Relaxed structures: Mn4Co4CN

In Mn4Co4CN, every Mn atom was replaced by Fe or Ni. Each began in the structure of Mn4Co4CN, and the atoms and the lattice relaxed within its symmetry.

Mn4Co4CN (P4/mmm), spin-polarized, relaxed in PBEsol:
{"group": "P4/mmm", "cell": {"a": 3.683, "c": 7.535}, "sites": [["C", "1d", 0.5, 0.5, 0.5], ["Co", "2e", 0, 0.5, 0.5], ["Co", "2g", 0, 0, 0.2533], ["Mn", "2f", 0, 0.5, 0], ["Mn", "2h", 0.5, 0.5, 0.2528], ["N", "1c", 0.5, 0.5, 0]]}
